Relaxed structures: HfSn3S7Se

A uniaxial stress strained HfSn3S7Se along [100]. Positive strain is tensile. Indices refer to the conventional cell of the ordered crystal (Pm). The atoms and the rest of the lattice relaxed, so that the only stress is the imposed one.

HfSn3S7Se (Pm), relaxed in r2SCAN+rVV10 (VASP):
{"group": "Pm", "cell": {"a": 6.376, "b": 3.667, "c": 11.992, "beta": 90.49}, "sites": [["Hf", "1a", 0.9949, 0, 0.4892], ["S", "1a", 0.3339, 0, 0.3767], ["S", "1a", 0.3357, 0, 0.8802], ["S", "1a", 0.6703, 0, 0.6172], ["S", "1a", 0.6729, 0, 0.1234], ["S", "1b", 0.1714, 0.5, 0.1235], ["S", "1b", 0.832, 0.5, 0.3745], ["S", "1b", 0.8343, 0.5, 0.8794], ["Se", "1b", 0.1537, 0.5, 0.6304], ["Sn", "1a", 0.0037, 0, 0.0012], ["Sn", "1b", 0.4935, 0.5, 0.502], ["Sn", "1b", 0.5038, 0.5, 0.0021]]}

HfSn3S7Se (Pm), relaxed in optB88-vdW (CP2K):
{"group": "Pm", "cell": {"a": 6.514, "b": 3.726, "c": 11.804, "beta": 90.67}, "sites": [["Hf", "1a", 0.9954, 0, 0.4809], ["S", "1a", 0.3337, 0, 0.3749], ["S", "1a", 0.3338, 0, 0.8764], ["S", "1a", 0.672, 0, 0.1283], ["S", "1a", 0.6844, 0, 0.6198], ["S", "1b", 0.1707, 0.5, 0.1286], ["S", "1b", 0.8318, 0.5, 0.8758], ["S", "1b", 0.8399, 0.5, 0.369], ["Se", "1b", 0.1463, 0.5, 0.6323], ["Sn", "1a", 0.0019, 0, 0.0018], ["Sn", "1b", 0.4883, 0.5, 0.5093], ["Sn", "1b", 0.5018, 0.5, 0.003]]}

HfSn3S7Se (Pm), -1% uniaxial strain along [100], relaxed in PBE+D3(BJ) (VASP):
{"group": "Pm", "cell": {"a": 6.32, "b": 3.666, "c": 11.752, "beta": 90.61}, "sites": [["Hf", "1a", 0.9967, 0, 0.4864], ["S", "1a", 0.3335, 0, 0.876], ["S", "1a", 0.336, 0, 0.3731], ["S", "1a", 0.6715, 0, 0.1275], ["S", "1a", 0.678, 0, 0.622], ["S", "1b", 0.1695, 0.5, 0.1278], ["S", "1b", 0.8315, 0.5, 0.8749], ["S", "1b", 0.8332, 0.5, 0.3696], ["Se", "1b", 0.1521, 0.5, 0.6349], ["Sn", "1a", 0.0014, 0, 0.001], ["Sn", "1b", 0.495, 0.5, 0.5044], ["Sn", "1b", 0.5014, 0.5, 0.0023]]}

HfSn3S7Se (Pm), -1% uniaxial strain along [100], relaxed in optB88-vdW (CP2K):
{"group": "Pm", "cell": {"a": 6.446, "b": 3.737, "c": 11.825, "beta": 90.77}, "sites": [["Hf", "1a", 0.994, 0, 0.4835], ["S", "1a", 0.3316, 0, 0.3743], ["S", "1a", 0.3343, 0, 0.876], ["S", "1a", 0.6734, 0, 0.1281], ["S", "1a", 0.6821, 0, 0.6206], ["S", "1b", 0.1718, 0.5, 0.1283], ["S", "1b", 0.8323, 0.5, 0.8752], ["S", "1b", 0.838, 0.5, 0.37], ["Se", "1b", 0.1471, 0.5, 0.6326], ["Sn", "1a", 0.0029, 0, 0.0014], ["Sn", "1b", 0.4897, 0.5, 0.5072], ["Sn", "1b", 0.5028, 0.5, 0.0027]]}

HfSn3S7Se (Pm), +1% uniaxial strain along [100], relaxed in PBE+D3(BJ) (VASP):
{"group": "Pm", "cell": {"a": 6.447, "b": 3.647, "c": 11.696, "beta": 90.35}, "sites": [["Hf", "1a", 0.9962, 0, 0.4854], ["S", "1a", 0.3345, 0, 0.8761], ["S", "1a", 0.3354, 0, 0.374], ["S", "1a", 0.671, 0, 0.1273], ["S", "1a", 0.6789, 0, 0.6214], ["S", "1b", 0.1693, 0.5, 0.1275], ["S", "1b", 0.8325, 0.5, 0.8752], ["S", "1b", 0.8331, 0.5, 0.3697], ["Se", "1b", 0.1519, 0.5, 0.6348], ["Sn", "1a", 0.0017, 0, 0.001], ["Sn", "1b", 0.4936, 0.5, 0.5054], ["Sn", "1b", 0.5018, 0.5, 0.0023]]}

HfSn3S7Se (Pm), +1% uniaxial strain along [100], relaxed in optB88-vdW (CP2K):
{"group": "Pm", "cell": {"a": 6.577, "b": 3.717, "c": 11.775, "beta": 90.67}, "sites": [["Hf", "1a", 0.9936, 0, 0.4807], ["S", "1a", 0.3324, 0, 0.3755], ["S", "1a", 0.3353, 0, 0.8762], ["S", "1a", 0.6731, 0, 0.1281], ["S", "1a", 0.6836, 0, 0.6193], ["S", "1b", 0.172, 0.5, 0.1283], ["S", "1b", 0.8332, 0.5, 0.8756], ["S", "1b", 0.8406, 0.5, 0.3687], ["Se", "1b", 0.145, 0.5, 0.6328], ["Sn", "1a", 0.0033, 0, 0.0016], ["Sn", "1b", 0.4848, 0.5, 0.5103], ["Sn", "1b", 0.5031, 0.5, 0.0028]]}

HfSn3S7Se (Pm), +2% uniaxial strain along [100], relaxed in PBE+D3(BJ) (VASP):
{"group": "Pm", "cell": {"a": 6.511, "b": 3.639, "c": 11.664, "beta": 90.3}, "sites": [["Hf", "1a", 0.9958, 0, 0.4851], ["S", "1a", 0.3349, 0, 0.3747], ["S", "1a", 0.3351, 0, 0.8758], ["S", "1a", 0.6712, 0, 0.127], ["S", "1a", 0.6792, 0, 0.6213], ["S", "1b", 0.1695, 0.5, 0.1271], ["S", "1b", 0.8329, 0.5, 0.3699], ["S", "1b", 0.8331, 0.5, 0.875], ["Se", "1b", 0.1516, 0.5, 0.635], ["Sn", "1a", 0.0021, 0, 0.0007], ["Sn", "1b", 0.4924, 0.5, 0.5063], ["Sn", "1b", 0.5022, 0.5, 0.0019]]}

HfSn3S7Se (Pm), +2% uniaxial strain along [100], relaxed in r2SCAN+rVV10 (VASP):
{"group": "Pm", "cell": {"a": 6.501, "b": 3.652, "c": 11.922, "beta": 90.38}, "sites": [["Hf", "1a", 0.9959, 0, 0.4883], ["S", "1a", 0.335, 0, 0.3774], ["S", "1a", 0.3355, 0, 0.8802], ["S", "1a", 0.6715, 0, 0.1232], ["S", "1a", 0.672, 0, 0.6168], ["S", "1b", 0.1701, 0.5, 0.1233], ["S", "1b", 0.8329, 0.5, 0.3746], ["S", "1b", 0.834, 0.5, 0.8794], ["Se", "1b", 0.1543, 0.5, 0.6303], ["Sn", "1a", 0.0028, 0, 0.0011], ["Sn", "1b", 0.4931, 0.5, 0.5032], ["Sn", "1b", 0.503, 0.5, 0.002]]}

HfSn3S7Se (Pm), +2% uniaxial strain along [100], relaxed in optB88-vdW (CP2K):
{"group": "Pm", "cell": {"a": 6.642, "b": 3.709, "c": 11.745, "beta": 90.71}, "sites": [["Hf", "1a", 0.9924, 0, 0.4799], ["S", "1a", 0.3316, 0, 0.3762], ["S", "1a", 0.3364, 0, 0.8761], ["S", "1a", 0.6739, 0, 0.128], ["S", "1a", 0.6833, 0, 0.6186], ["S", "1b", 0.173, 0.5, 0.128], ["S", "1b", 0.8342, 0.5, 0.8756], ["S", "1b", 0.8427, 0.5, 0.368], ["Se", "1b", 0.1435, 0.5, 0.6335], ["Sn", "1a", 0.0042, 0, 0.0015], ["Sn", "1b", 0.4807, 0.5, 0.5118], ["Sn", "1b", 0.5041, 0.5, 0.0027]]}

HfSn3S7Se (Pm), +2% uniaxial strain along [100], other dimensions held, relaxed in PBE+D3(BJ) (VASP):
{"group": "Pm", "cell": {"a": 6.511, "b": 3.657, "c": 11.721, "beta": 90.49}, "sites": [["Hf", "1a", 0.9956, 0, 0.485], ["S", "1a", 0.3341, 0, 0.3752], ["S", "1a", 0.3346, 0, 0.8769], ["S", "1a", 0.6718, 0, 0.1265], ["S", "1a", 0.6794, 0, 0.6202], ["S", "1b", 0.1702, 0.5, 0.1266], ["S", "1b", 0.8325, 0.5, 0.3705], ["S", "1b", 0.8328, 0.5, 0.8761], ["Se", "1b", 0.1521, 0.5, 0.6339], ["Sn", "1a", 0.0022, 0, 0.001], ["Sn", "1b", 0.4923, 0.5, 0.5058], ["Sn", "1b", 0.5023, 0.5, 0.0022]]}

HfSn3S7Se (Pm), +2% uniaxial strain along [100], other dimensions held, relaxed in optB88-vdW (CP2K):
{"group": "Pm", "cell": {"a": 6.642, "b": 3.727, "c": 11.8, "beta": 90.68}, "sites": [["Hf", "1a", 0.9926, 0, 0.4798], ["S", "1a", 0.3321, 0, 0.3769], ["S", "1a", 0.3363, 0, 0.8768], ["S", "1a", 0.6737, 0, 0.1273], ["S", "1a", 0.683, 0, 0.6178], ["S", "1b", 0.1727, 0.5, 0.1273], ["S", "1b", 0.8342, 0.5, 0.8763], ["S", "1b", 0.8437, 0.5, 0.3688], ["Se", "1b", 0.1431, 0.5, 0.6327], ["Sn", "1a", 0.0041, 0, 0.0015], ["Sn", "1b", 0.4805, 0.5, 0.5119], ["Sn", "1b", 0.5039, 0.5, 0.0027]]}
